Relaxed structures: LiF

A uniaxial stress strained LiF along [001]. Positive strain is tensile. The atoms and the rest of the lattice relaxed, so that the only stress is the imposed one.

LiF (Fm-3m), relaxed in r2SCAN (GPAW):
{"group": "Fm-3m", "cell": {"a": 4.026}, "sites": [["F", "4b", 0, 0, 0.5], ["Li", "4a", 0, 0, 0]]}

LiF (Fm-3m), relaxed in PBEsol+D3 (SIESTA):
{"group": "Fm-3m", "cell": {"a": 3.973}, "sites": [["F", "4b", 0, 0, 0.5], ["Li", "4a", 0, 0, 0]]}

LiF (Fm-3m), -1% uniaxial strain along [001], relaxed in PBE (VASP):
{"group": "I4/mmm", "cell": {"a": 2.879, "c": 4.019}, "sites": [["F", "2b", 0, 0, 0.5], ["Li", "2a", 0, 0, 0]]}

LiF (Fm-3m), -1% uniaxial strain along [001], relaxed in PBEsol (Quantum ESPRESSO):
{"group": "I4/mmm", "cell": {"a": 2.836, "c": 3.96}, "sites": [["F", "2b", 0, 0, 0.5], ["Li", "2a", 0, 0, 0]]}

LiF (Fm-3m), -1% uniaxial strain along [001], relaxed in r2SCAN (GPAW):
{"group": "I4/mmm", "cell": {"a": 2.854, "c": 3.986}, "sites": [["F", "2b", 0, 0, 0.5], ["Li", "2a", 0, 0, 0]]}

LiF (Fm-3m), -1% uniaxial strain along [001], relaxed in PBEsol+D3 (SIESTA):
{"group": "I4/mmm", "cell": {"a": 2.814, "c": 3.933}, "sites": [["F", "2b", 0, 0, 0.5], ["Li", "2a", 0, 0, 0]]}

LiF (Fm-3m), -0.5% uniaxial strain along [001], relaxed in PBE (VASP):
{"group": "I4/mmm", "cell": {"a": 2.875, "c": 4.039}, "sites": [["F", "2b", 0, 0, 0.5], ["Li", "2a", 0, 0, 0]]}

LiF (Fm-3m), -0.5% uniaxial strain along [001], relaxed in PBEsol (Quantum ESPRESSO):
{"group": "I4/mmm", "cell": {"a": 2.833, "c": 3.98}, "sites": [["F", "2b", 0, 0, 0.5], ["Li", "2a", 0, 0, 0]]}

LiF (Fm-3m), -0.5% uniaxial strain along [001], relaxed in r2SCAN (GPAW):
{"group": "I4/mmm", "cell": {"a": 2.85, "c": 4.006}, "sites": [["F", "2b", 0, 0, 0.5], ["Li", "2a", 0, 0, 0]]}

LiF (Fm-3m), -0.5% uniaxial strain along [001], relaxed in PBEsol+D3 (SIESTA):
{"group": "I4/mmm", "cell": {"a": 2.812, "c": 3.952}, "sites": [["F", "2b", 0, 0, 0.5], ["Li", "2a", 0, 0, 0]]}

LiF (Fm-3m), +0.5% uniaxial strain along [001], relaxed in PBE (VASP):
{"group": "I4/mmm", "cell": {"a": 2.866, "c": 4.08}, "sites": [["F", "2b", 0, 0, 0.5], ["Li", "2a", 0, 0, 0]]}

LiF (Fm-3m), +0.5% uniaxial strain along [001], relaxed in r2SCAN (GPAW):
{"group": "I4/mmm", "cell": {"a": 2.843, "c": 4.046}, "sites": [["F", "2b", 0, 0, 0.5], ["Li", "2a", 0, 0, 0]]}

LiF (Fm-3m), +0.5% uniaxial strain along [001], relaxed in PBEsol+D3 (SIESTA):
{"group": "I4/mmm", "cell": {"a": 2.807, "c": 3.992}, "sites": [["F", "2b", 0, 0, 0.5], ["Li", "2a", 0, 0, 0]]}

LiF (Fm-3m), +1% uniaxial strain along [001], relaxed in PBE (VASP):
{"group": "I4/mmm", "cell": {"a": 2.862, "c": 4.1}, "sites": [["F", "2b", 0, 0, 0.5], ["Li", "2a", 0, 0, 0]]}

LiF (Fm-3m), +1% uniaxial strain along [001], relaxed in r2SCAN (GPAW):
{"group": "I4/mmm", "cell": {"a": 2.84, "c": 4.066}, "sites": [["F", "2b", 0, 0, 0.5], ["Li", "2a", 0, 0, 0]]}

LiF (Fm-3m), +1% uniaxial strain along [001], relaxed in PBEsol+D3 (SIESTA):
{"group": "I4/mmm", "cell": {"a": 2.805, "c": 4.012}, "sites": [["F", "2b", 0, 0, 0.5], ["Li", "2a", 0, 0, 0]]}

LiF (Fm-3m), +1% uniaxial strain along [001], other dimensions held, relaxed in PBE (VASP):
{"group": "I4/mmm", "cell": {"a": 2.87, "c": 4.1}, "sites": [["F", "2b", 0, 0, 0.5], ["Li", "2a", 0, 0, 0]]}

LiF (Fm-3m), +1% uniaxial strain along [001], other dimensions held, relaxed in PBEsol (Quantum ESPRESSO):
{"group": "I4/mmm", "cell": {"a": 2.829, "c": 4.04}, "sites": [["F", "2b", 0, 0, 0.5], ["Li", "2a", 0, 0, 0]]}

LiF (Fm-3m), +1% uniaxial strain along [001], other dimensions held, relaxed in r2SCAN (GPAW):
{"group": "I4/mmm", "cell": {"a": 2.847, "c": 4.066}, "sites": [["F", "2b", 0, 0, 0.5], ["Li", "2a", 0, 0, 0]]}

LiF (Fm-3m), +1% uniaxial strain along [001], other dimensions held, relaxed in PBEsol+D3 (SIESTA):
{"group": "I4/mmm", "cell": {"a": 2.809, "c": 4.012}, "sites": [["F", "2b", 0, 0, 0.5], ["Li", "2a", 0, 0, 0]]}
